Relaxed structures: Pb5SSe4

Films of Pb5SSe4 with (010) faces were cut to different thicknesses. Each has the bulk's composition, and bare surfaces. The in-plane lattice was held at the bulk's, and all atoms relaxed.

The (010) surface of Pb5SSe4 (Immm), 6.2 Å film, relaxed in PBE (VASP):
20
Lattice="21.8389 0 0 0 4.3647 0 0 0 16.0909" pbc="T T F"
Se 2.216 0 6.441
Se 19.623 0 6.441
Pb 0 2.182 6.447
Se 6.634 0 6.647
Se 15.205 0 6.647
Pb 4.418 2.182 6.613
Pb 17.421 2.182 6.613
Pb 8.84 2.182 6.818
Pb 12.999 2.182 6.818
S 10.919 0 6.946
S 0 2.182 9.145
Pb 2.08 0 9.273
Pb 19.759 0 9.273
Se 4.285 2.182 9.444
Se 17.554 2.182 9.444
Pb 6.502 0 9.478
Pb 15.337 0 9.478
Pb 10.919 0 9.644
Se 8.703 2.182 9.65
Se 13.136 2.182 9.65

The (010) surface of Pb5SSe4 (Immm), 9.3 Å film, relaxed in PBE (VASP):
30
Lattice="21.8389 0 0 0 4.3647 0 0 0 19.1817" pbc="T T F"
Se 2.198 0 6.537
Se 6.615 0 6.542
Se 15.224 0 6.542
Se 19.641 0 6.537
Pb 4.399 2.182 6.613
Pb 8.832 2.182 6.616
Pb 13.007 2.182 6.616
Pb 17.44 2.182 6.613
S 10.919 0 6.664
Pb 0 2.182 6.712
Pb 2.126 0 9.591
Pb 6.546 0 9.591
Pb 10.919 0 9.591
Pb 15.293 0 9.591
Pb 19.713 0 9.591
S 0 2.182 9.591
Se 4.328 2.182 9.591
Se 8.73 2.182 9.591
Se 13.109 2.182 9.591
Se 17.511 2.182 9.591
S 10.919 0 12.518
Pb 0 2.182 12.47
Se 2.198 0 12.645
Se 6.615 0 12.639
Se 15.224 0 12.639
Se 19.641 0 12.645
Pb 4.399 2.182 12.568
Pb 8.832 2.182 12.565
Pb 13.007 2.182 12.565
Pb 17.44 2.182 12.568

The (010) surface of Pb5SSe4 (Immm), 12.4 Å film, relaxed in PBE (VASP):
40
Lattice="21.8389 0 0 0 4.3647 0 0 0 22.2726" pbc="T T F"
Se 2.211 0 6.431
Se 19.628 0 6.431
Se 6.627 0 6.541
Se 15.212 0 6.541
Pb 0 2.182 6.531
Pb 4.402 2.182 6.573
Pb 17.437 2.182 6.573
Pb 8.826 2.182 6.688
Pb 13.013 2.182 6.688
S 10.919 0 6.799
Pb 2.096 0 9.344
Pb 19.742 0 9.344
S 0 2.182 9.284
Pb 6.523 0 9.45
Pb 15.316 0 9.45
Se 4.308 2.182 9.456
Se 17.531 2.182 9.456
Pb 10.919 0 9.551
Se 8.716 2.182 9.569
Se 13.123 2.182 9.569
Se 2.203 0 12.704
Se 19.636 0 12.704
Pb 0 2.182 12.722
Se 6.611 0 12.817
Se 15.228 0 12.817
Pb 4.397 2.182 12.822
Pb 17.442 2.182 12.822
Pb 8.823 2.182 12.928
Pb 13.016 2.182 12.928
S 10.919 0 12.988
S 0 2.182 15.473
Pb 2.094 0 15.585
Pb 19.745 0 15.585
Pb 6.517 0 15.699
Pb 10.919 0 15.741
Pb 15.322 0 15.699
Se 4.293 2.182 15.732
Se 17.546 2.182 15.732
Se 8.709 2.182 15.842
Se 13.13 2.182 15.842
